Relaxed structures: MoO2

In MoO2, every Mo atom was replaced by Ti, Cr or W. Each began in the structure of MoO2, and the atoms and the lattice relaxed within its symmetry.

MoO2 (R3m), relaxed in r2SCAN+D3(BJ) (VASP):
{"group": "R3m", "cell": {"a": 2.809, "c": 14.801}, "sites": [["Mo", "3a", 0, 0, 0], ["O", "3a", 0, 0, 0.2511], ["O", "3a", 0, 0, 0.4156]]}

MoO2 (R3m), relaxed in rev-vdW-DF2 (VASP):
{"group": "R3m", "cell": {"a": 2.817, "c": 14.889}, "sites": [["Mo", "3a", 0, 0, 0], ["O", "3a", 0, 0, 0.2511], ["O", "3a", 0, 0, 0.4156]]}

MoO2 (R3m), relaxed in vdW-DF-cx (SIESTA):
{"group": "R3m", "cell": {"a": 2.804, "c": 14.83}, "sites": [["Mo", "3a", 0, 0, 0], ["O", "3a", 0, 0, 0.2503], ["O", "3a", 0, 0, 0.4163]]}

TiO2 (R3m), unstable to distortion according to a learned potential, relaxed in r2SCAN+D3(BJ) (VASP):
{"group": "R3m", "cell": {"a": 2.867, "c": 14.251}, "sites": [["O", "3a", 0, 0, 0.2549], ["O", "3a", 0, 0, 0.4117], ["Ti", "3a", 0, 0, 0]]}

TiO2 (R3m), unstable to distortion according to a learned potential, relaxed in rev-vdW-DF2 (VASP):
{"group": "R3m", "cell": {"a": 2.875, "c": 14.442}, "sites": [["O", "3a", 0, 0, 0.2554], ["O", "3a", 0, 0, 0.4112], ["Ti", "3a", 0, 0, 0]]}

TiO2 (R3m), unstable to distortion according to a learned potential, relaxed in vdW-DF-cx (SIESTA):
{"group": "R3m", "cell": {"a": 2.865, "c": 14.204}, "sites": [["O", "3a", 0, 0, 0.5873], ["O", "3a", 0, 0, 0.7461], ["Ti", "3a", 0, 0, 0]]}

CrO2 (R3m), relaxed in r2SCAN+D3(BJ) (VASP):
{"group": "R3m", "cell": {"a": 2.608, "c": 14.593}, "sites": [["Cr", "3a", 0, 0, 0], ["O", "3a", 0, 0, 0.2544], ["O", "3a", 0, 0, 0.4123]]}

CrO2 (R3m), relaxed in rev-vdW-DF2 (VASP):
{"group": "R3m", "cell": {"a": 2.611, "c": 14.626}, "sites": [["Cr", "3a", 0, 0, 0], ["O", "3a", 0, 0, 0.2543], ["O", "3a", 0, 0, 0.4124]]}

CrO2 (R3m), relaxed in vdW-DF-cx (SIESTA):
{"group": "R3m", "cell": {"a": 2.596, "c": 14.492}, "sites": [["Cr", "3a", 0, 0, 0], ["O", "3a", 0, 0, 0.5867], ["O", "3a", 0, 0, 0.7467]]}

WO2 (R3m), relaxed in vdW-DF-cx (SIESTA):
{"group": "R3m", "cell": {"a": 2.816, "c": 14.928}, "sites": [["O", "3a", 0, 0, 0.2502], ["O", "3a", 0, 0, 0.4165], ["W", "3a", 0, 0, 0]]}

CrO2 (R3m), held on the lattice of MoO2, relaxed in r2SCAN+D3(BJ) (VASP):
{"group": "R3m", "cell": {"a": 2.809, "c": 14.802}, "sites": [["Cr", "3a", 0, 0, 0], ["O", "3a", 0, 0, 0.5916], ["O", "3a", 0, 0, 0.7418]]}

CrO2 (R3m), held on the lattice of MoO2, relaxed in rev-vdW-DF2 (VASP):
{"group": "R3m", "cell": {"a": 2.817, "c": 14.89}, "sites": [["Cr", "3a", 0, 0, 0], ["O", "3a", 0, 0, 0.2583], ["O", "3a", 0, 0, 0.4084]]}

CrO2 (R3m), held on the lattice of MoO2, relaxed in vdW-DF-cx (SIESTA):
{"group": "R3m", "cell": {"a": 2.804, "c": 14.824}, "sites": [["Cr", "3a", 0, 0, 0], ["O", "3a", 0, 0, 0.5911], ["O", "3a", 0, 0, 0.7423]]}
